Crystal record: WNi3Pt (Cm)

WNi3Pt was built from WNi4 (I4/m) by replacing 25% of the Ni by Pt in an ordered pattern.

Our DFT code relaxed the cell in r2SCAN, with our DFT code's soft PAW datasets, plane waves to 500 eV, Gaussian smearing of 0.1 eV. A copy was also relaxed with PBEsol (our DFT code) and the machine-learned potential PET-OMat-S.

Computing times, on virtual CPUs of a shared AMD EPYC server
Method | k-points | One run
r2SCAN (our DFT code) | 12×12×12 | 4.3 min on 1 CPU
PBEsol (our DFT code) | 12×12×12 | 2.3 min on 1 CPU
SCAN (VASP) | 12×12×12 | not given
PET-OMat-S | n/a | under 1 s on 1 CPU
One run is the wall time to compute the 5-atom cell from scratch, at fixed geometry with those k-points, plus any analysis of its bands, orbitals and charges, which differs between methods.

The properties listed below are for a state with no moment on Ni. The density of states is a broadened average over interpolated bands, and can be 20% or more from the value at the Fermi level itself.

The crystal is monoclinic (Cm). Its primitive cell in fractional coordinates:
a, b, c = 4.456, 4.456, 4.58 Å; α, β, γ = 99.74°, 98.76°, 132.04°
Pt 0.1984 0.3996 0.598
Ni 0.7964 0.5917 0.3881
Ni 0.6066 0.2089 0.8155
Ni 0.393 0.8018 0.1948
W 0.0056 0.998 0.0036

Property | r2SCAN | PBEsol | PET-OMat-S
Formation energy (eV/atom) | −0.149 | −0.203 | −0.190
Volume per atom (Å³) | 12.40 | 12.28 | 12.71
Bulk modulus (GPa) | n/a | 275 | 235
Density of states within 0.4 eV of E_F (states/eV per atom) | 0.92 | 0.96 | n/a
Shear modulus (GPa) | n/a | 110 | 92
Debye temperature from elasticity (K) | n/a | 391 | 361

It has no band gap in r2SCAN, and the states at the Fermi level are mainly Ni d. The force field EAM has no result, as it relaxes the crystal to another structure.

At 0 K, r2SCAN finds no imaginary vibration at the zone centre. Its r2SCAN energy of mixing from WNi4 and WPt4 in the I4/m structure is −34 meV/atom.